Relaxed structures: VCr3C4

In VCr3C4, every V atom was replaced by Fe, Ni or Nb. Each began in the structure of VCr3C4, and the atoms and the lattice relaxed within its symmetry.

NbCr3C4 (Pmmm), held on the lattice of VCr3C4, spin-polarized, relaxed in PBE:
{"group": "Pmmm", "cell": {"a": 2.905, "b": 4.11, "c": 5.79}, "sites": [["C", "1e", 0, 0.5, 0], ["C", "1g", 0, 0.5, 0.5], ["C", "2s", 0.5, 0, 0.2689], ["Cr", "1c", 0, 0, 0.5], ["Cr", "2t", 0.5, 0.5, 0.2594], ["Nb", "1a", 0, 0, 0]]}
